Relaxed structures: Ge2SiC

Films of Ge2SiC with (11-20) faces were cut to different thicknesses. Each has the bulk's composition, and bare surfaces. Indices refer to the conventional cell of the ordered crystal (R3m). On the cubic axes of the simpler crystal in which C and Si aren't told apart, (11-20) is of the type {110}. The in-plane lattice was held at the bulk's, and all atoms relaxed.

The (11-20) surface of Ge2SiC (R3m), 8.8 Å film, relaxed in LDA (GPAW):
20
Lattice="6.3149 0.0093 0 -1.9767 5.7775 0 0 0 20.0612" pbc="T T F"
Si 1.291 5.519 5.875
Ge 3.531 2.028 6.6
C 5.134 2.987 6.934
Ge -0.836 4.87 7.032
Si 2.075 2.986 8.149
Ge 2.345 5.313 8.091
C 6.243 0.087 8.337
Ge -0.138 2.145 8.356
Si 3.075 0.048 10.031
Ge 3.353 2.373 10.031
C 5.258 2.911 10.031
Ge -1.182 5.01 10.031
C 6.243 0.087 11.724
Ge -0.138 2.145 11.705
Si 2.075 2.986 11.913
Ge 2.345 5.313 11.97
Ge -0.836 4.87 13.029
C 5.134 2.987 13.127
Ge 3.531 2.028 13.462
Si 1.291 5.519 14.186
